Relaxed structures: Ba2ZrTiO6

In Ba2ZrTiO6, one Ba atom in 8 was replaced by Na or Sr. All runs used one cell of 40 atoms, in which the atoms and the lattice relaxed.

Sr substituting for Ba in Ba2ZrTiO6 (Amm2), 1 in 8, relaxed in PBEsol:
40
Lattice="-0.0029 5.8203 5.8606 0.0029 5.8203 -5.8606 -8.0448 5.8203 0.004" pbc="T T T"
O -2.031 7.358 -4.499
O -6.057 10.18 -4.437
O -0.119 5.82 -3.054
Ba -3.973 8.734 -2.901
Ba -0.085 8.727 -2.902
Zr -6.064 11.641 -2.944
Ti -2.017 5.82 -2.742
O -2.02 10.241 -1.584
O -2.013 4.43 -1.543
O -2.013 7.211 -1.543
O -6.077 7.282 -1.519
O -6.059 10.19 -1.508
O -6.059 13.091 -1.508
O -0.113 2.939 -0.106
O -3.953 8.721 -0.113
O -0.113 8.701 -0.106
Ba -3.991 5.82 0.033
Zr -6.064 8.74 -0.023
Ba -3.971 11.641 0.03
Ba -0.1 11.641 0.031
Zr -6.064 14.541 -0.023
Sr -0.124 5.82 0.132
Ti -2.028 2.935 0.153
Ti -2.028 8.705 0.153
O -2.017 4.344 1.342
O -2.017 7.296 1.342
O -6.06 7.281 1.423
O -2.034 10.102 1.361
O -6.076 10.206 1.4
O -6.076 13.075 1.4
O -3.956 5.82 2.822
O -0.116 5.82 2.766
O -3.949 11.641 2.835
Zr -6.058 11.641 2.904
Ba -3.976 8.727 2.959
Ba -0.088 8.734 2.959
Ti -2.033 5.82 3.071
O -2.023 7.22 4.276
O -6.08 10.179 4.342
O -3.956 8.74 5.748
